Relaxed structures: Pb

In pure Pb, every Pb atom was replaced by Sc or Tl. Each began in the structure of Pb, and the atoms and the lattice relaxed within its symmetry.

Pb (P63/mmc), relaxed in r2SCAN (VASP):
{"group": "P6_3/mmc", "cell": {"a": 3.483, "c": 5.922}, "sites": [["Pb", "2c", "1/3", "2/3", 0.25]]}

Pb (P63/mmc), relaxed in optB88-vdW (SIESTA):
{"group": "P6_3/mmc", "cell": {"a": 3.535, "c": 6.023}, "sites": [["Pb", "2c", "1/3", "2/3", 0.25]]}

Sc (P63/mmc), relaxed in r2SCAN (VASP):
{"group": "P6_3/mmc", "cell": {"a": 3.332, "c": 5.195}, "sites": [["Sc", "2c", "1/3", "2/3", 0.25]]}

Tl (P63/mmc), relaxed in optB88-vdW (SIESTA):
{"group": "P6_3/mmc", "cell": {"a": 3.633, "c": 5.55}, "sites": [["Tl", "2c", "1/3", "2/3", 0.25]]}
